Relaxed structures: ScCoZn

In ScCoZn, one Co atom in 9 (next to 6 Sc and 3 Zn) was replaced by Ir or Pt. All runs used one cell of 27 atoms, in which the atoms and the lattice relaxed.

ScCoZn (P31m), relaxed in r2SCAN:
{"group": "P31m", "cell": {"a": 6.611, "c": 3.582}, "sites": [["Co", "1a", 0, 0, 0.0005], ["Co", "2b", "1/3", "2/3", 0.4993], ["Sc", "3c", 0, 0.4078, 0.0001], ["Zn", "3c", 0, 0.7505, 0.5002]]}

ScCoZn (P31m), relaxed in r2SCAN+rVV10:
{"group": "P31m", "cell": {"a": 6.588, "c": 3.568}, "sites": [["Co", "1a", 0, 0, 0.0005], ["Co", "2b", "1/3", "2/3", 0.4994], ["Sc", "3c", 0, 0.4079, 0.0001], ["Zn", "3c", 0, 0.7505, 0.5002]]}

ScCoZn (P31m), relaxed in HSE06:
{"group": "P31m", "cell": {"a": 6.662, "c": 3.561}, "sites": [["Co", "1a", 0, 0, 0.0005], ["Co", "2b", "1/3", "2/3", 0.4991], ["Sc", "3c", 0, 0.4062, 0.0003], ["Zn", "3c", 0, 0.7504, 0.5002]]}

Ir substituting for Co (next to 6 Sc and 3 Zn) in ScCoZn (P31m), 1 in 9, relaxed in r2SCAN:
{"group": "R3", "cell": {"a": 11.525, "c": 10.744}, "sites": [["Co", "3a", 0, 0, 0.4975], ["Co", "3a", 0, 0, 0.8356], ["Co", "9b", 0.0011, 0.67, 0.6669], ["Co", "9b", 0.0011, 0.3334, 0.4998], ["Ir", "3a", 0, 0, 0.1659], ["Sc", "9b", 0.195, 0.06, 0.6673], ["Sc", "9b", 0.1959, 0.4655, 0.6663], ["Sc", "9b", 0.1959, 0.4669, 0.9997], ["Zn", "9b", 0.0754, 0.5797, 0.8335], ["Zn", "9b", 0.0828, 0.8338, 0.835], ["Zn", "9b", 0.0831, 0.834, 0.4985]]}

Ir substituting for Co (next to 6 Sc and 3 Zn) in ScCoZn (P31m), 1 in 9, relaxed in PBEsol:
{"group": "R3", "cell": {"a": 11.471, "c": 10.631}, "sites": [["Co", "3a", 0, 0, 0.1698], ["Co", "3a", 0, 0, 0.8301], ["Co", "9b", 0.001, 0.3335, 0.8331], ["Co", "9b", 0.0012, 0.6703, 0.0003], ["Ir", "3a", 0, 0, 0.4992], ["Sc", "9b", 0.195, 0.0603, 0.0006], ["Sc", "9b", 0.1958, 0.465, 0.9995], ["Sc", "9b", 0.196, 0.4665, 0.3331], ["Zn", "9b", 0.0761, 0.5793, 0.1668], ["Zn", "9b", 0.0834, 0.835, 0.1686], ["Zn", "9b", 0.0838, 0.8352, 0.8316]]}

Ir substituting for Co (next to 6 Sc and 3 Zn) in ScCoZn (P31m), 1 in 9, relaxed in r2SCAN+rVV10:
{"group": "R3", "cell": {"a": 11.486, "c": 10.702}, "sites": [["Co", "3a", 0, 0, 0.1693], ["Co", "3a", 0, 0, 0.8306], ["Co", "9b", 0.0011, 0.3334, 0.8331], ["Co", "9b", 0.0011, 0.6701, 0.0003], ["Ir", "3a", 0, 0, 0.4993], ["Sc", "9b", 0.1949, 0.0599, 0.0006], ["Sc", "9b", 0.1958, 0.4654, 0.9995], ["Sc", "9b", 0.1958, 0.4668, 0.3331], ["Zn", "9b", 0.0755, 0.5798, 0.1668], ["Zn", "9b", 0.0828, 0.8338, 0.1684], ["Zn", "9b", 0.0832, 0.834, 0.8318]]}

Ir substituting for Co (next to 6 Sc and 3 Zn) in ScCoZn (P31m), 1 in 9, relaxed in HSE06:
{"group": "R3", "cell": {"a": 11.605, "c": 10.698}, "sites": [["Co", "3a", 0, 0, 0.4956], ["Co", "3a", 0, 0, 0.8369], ["Co", "9b", 0.0015, 0.6711, 0.6669], ["Co", "9b", 0.0015, 0.3335, 0.4997], ["Ir", "3a", 0, 0, 0.1659], ["Sc", "9b", 0.1949, 0.0608, 0.6672], ["Sc", "9b", 0.196, 0.4641, 0.6664], ["Sc", "9b", 0.1961, 0.4664, 0], ["Zn", "9b", 0.0768, 0.5807, 0.8334], ["Zn", "9b", 0.0827, 0.8338, 0.8354], ["Zn", "9b", 0.0828, 0.8337, 0.4982]]}

Pt substituting for Co (next to 6 Sc and 3 Zn) in ScCoZn (P31m), 1 in 9, relaxed in r2SCAN:
{"group": "R3", "cell": {"a": 11.542, "c": 10.755}, "sites": [["Co", "3a", 0, 0, 0.1673], ["Co", "3a", 0, 0, 0.8317], ["Co", "9b", 0.0003, 0.6651, 0.667], ["Co", "9b", 0.0011, 0.3333, 0.8331], ["Pt", "3a", 0, 0, 0.4997], ["Sc", "9b", 0.1937, 0.4643, 0.3356], ["Sc", "9b", 0.1947, 0.4635, 0.9968], ["Sc", "9b", 0.1956, 0.0604, 0.0007], ["Zn", "9b", 0.0748, 0.5791, 0.1677], ["Zn", "9b", 0.0825, 0.8339, 0.8319], ["Zn", "9b", 0.083, 0.8338, 0.1676]]}

Pt substituting for Co (next to 6 Sc and 3 Zn) in ScCoZn (P31m), 1 in 9, relaxed in PBEsol:
{"group": "R3", "cell": {"a": 11.502, "c": 10.611}, "sites": [["Co", "3a", 0, 0, 0.4967], ["Co", "3a", 0, 0, 0.8357], ["Co", "9b", 0.0007, 0.6646, 0.3337], ["Co", "9b", 0.001, 0.3334, 0.4997], ["Pt", "3a", 0, 0, 0.1661], ["Sc", "9b", 0.1937, 0.4636, 0.002], ["Sc", "9b", 0.1943, 0.4626, 0.6639], ["Sc", "9b", 0.1952, 0.0607, 0.6673], ["Zn", "9b", 0.0757, 0.5787, 0.8346], ["Zn", "9b", 0.0833, 0.8353, 0.498], ["Zn", "9b", 0.0836, 0.8355, 0.8347]]}

Pt substituting for Co (next to 6 Sc and 3 Zn) in ScCoZn (P31m), 1 in 9, relaxed in r2SCAN+rVV10:
{"group": "R3", "cell": {"a": 11.503, "c": 10.711}, "sites": [["Co", "3a", 0, 0, 0.1676], ["Co", "3a", 0, 0, 0.8315], ["Co", "9b", 0.0003, 0.6649, 0.667], ["Co", "9b", 0.001, 0.3334, 0.8331], ["Pt", "3a", 0, 0, 0.4996], ["Sc", "9b", 0.1936, 0.4642, 0.3355], ["Sc", "9b", 0.1945, 0.4635, 0.9969], ["Sc", "9b", 0.1955, 0.0603, 0.0007], ["Zn", "9b", 0.0748, 0.5792, 0.1678], ["Zn", "9b", 0.0826, 0.8339, 0.8317], ["Zn", "9b", 0.083, 0.8338, 0.1677]]}

Pt substituting for Co (next to 6 Sc and 3 Zn) in ScCoZn (P31m), 1 in 9, relaxed in HSE06:
{"group": "R3", "cell": {"a": 11.6, "c": 10.761}, "sites": [["Co", "3a", 0, 0, 0.1642], ["Co", "3a", 0, 0, 0.8327], ["Co", "9b", 0.0015, 0.3338, 0.8329], ["Co", "9b", 0.0028, 0.6684, 0.0004], ["Pt", "3a", 0, 0, 0.5008], ["Sc", "9b", 0.1934, 0.463, 0.337], ["Sc", "9b", 0.1952, 0.4632, 0.9962], ["Sc", "9b", 0.1962, 0.0615, 0.0003], ["Zn", "9b", 0.0762, 0.5803, 0.1685], ["Zn", "9b", 0.0821, 0.833, 0.8318], ["Zn", "9b", 0.0828, 0.8332, 0.1671]]}
